CaInCrF6 (P321)

The starting structure is that of LiMgAlF6 (P321), with Al replaced by Cr, Li replaced by In, and Mg replaced by Ca.

VASP relaxed the atoms and the lattice in PBE+U, with PBE PAW potentials (F, Ca_pv, Cr_pv, In_d), a 520 eV cutoff, Gaussian smearing of 0.05 eV, U = 3.7 eV on Cr d and 3×3×4 k-points along the computed cell's own vectors. r2SCAN was run once at that geometry, with no U, from the same starting spins. Its potential for Cr has the 3p shell in the core. The spins are collinear and spin–orbit coupling is left out, so no moment has an orbital part. An atom's moment is the part within a sphere round it, so the atoms' moments needn't add up to the cell's. In a test, such moments on V to Ni lay typically 0.2 to 0.4 μB from measured ordered moments. In a test, a search of spin orders like the one below ended with antiparallel spins for three in four known antiferromagnets, and with parallel ones for seven in eight ferromagnets.

Computing times, on virtual CPUs of a shared server
Method | k-points | Work | Runs | Total CPU time
PBE+U (VASP) | 3×3×4 | 1 cell of 27 atoms, relaxed | 4 | 3.2 h
r2SCAN (VASP) | 3×3×4 | 1 cell of 27 atoms, fixed geometry | 1 | 2.1 h
A total includes any relaxation, mostly from another method's geometry, and further runs for band edges, spin states, other properties or references, whose cells and meshes can differ.

The PBE+U formation energy is against the pure elements, each relaxed by the same method but with no U on Cr. It includes the fitted corrections of Wang et al. (2021) that the Materials Project uses: −0.462 eV for each F and −1.999 eV for each Cr. In a test on known compounds, such values lay typically 0.05 eV per atom from measured enthalpies, and over 0.18 in one case of ten. It doesn't show whether the crystal is stable against other compounds.

The crystal is trigonal, P321 (No. 150), with a = 9.856 Å, c = 5.333 Å. These and the sites are of the conventional cell, and the computed one has 27 atoms.

Element | Site | Position | Spin moment in PBE+U (μB) | Spin moment in r2SCAN (μB)
F | 6g | 0.0745, 0.1935, 0.1956 | 0.00 | 0.01
F | 6g | 0.1490, 0.5681, 0.2708 | 0.00 | 0.01
F | 6g | 0.4856, 0.2092, 0.2813 | 0.00 | 0.01
Ca | 3e | 0, 0.3657, 0 | 0.00 | 0.00
Cr | 1a | 0, 0, 0 | 2.94 | 2.89
Cr | 2d | 1/3, 2/3, 0.4953 | 2.92 | 2.87
In | 3f | 0, 0.7050, 1/2 | −0.01 | −0.01

Net spin moment of the 27-atom cell: PBE+U gives 9.00 μB, r2SCAN gives 9.00 μB
Formation energy: PBE+U gives −3.158 eV/atom
Volume: PBE+U gives 16.62 Å³ per atom

In PBE+U the state given has parallel spins, and a gap at the computed k-points. Its spins started with sizes of 4 μB on Cr. The crystal was first relaxed from a start with parallel spins, and two other patterns of signs were then tried at that geometry. The first state is the one given. The nearest other had antiparallel spins that don't cancel, with a net moment of 3.00 μB for this cell, and lay within 1 meV per atom of Cr of it, above or below. So small a difference leaves the true order open. The relaxation kept the symmetry of the atoms and their starting spins. Any distortions of under 0.02 Å were then averaged out.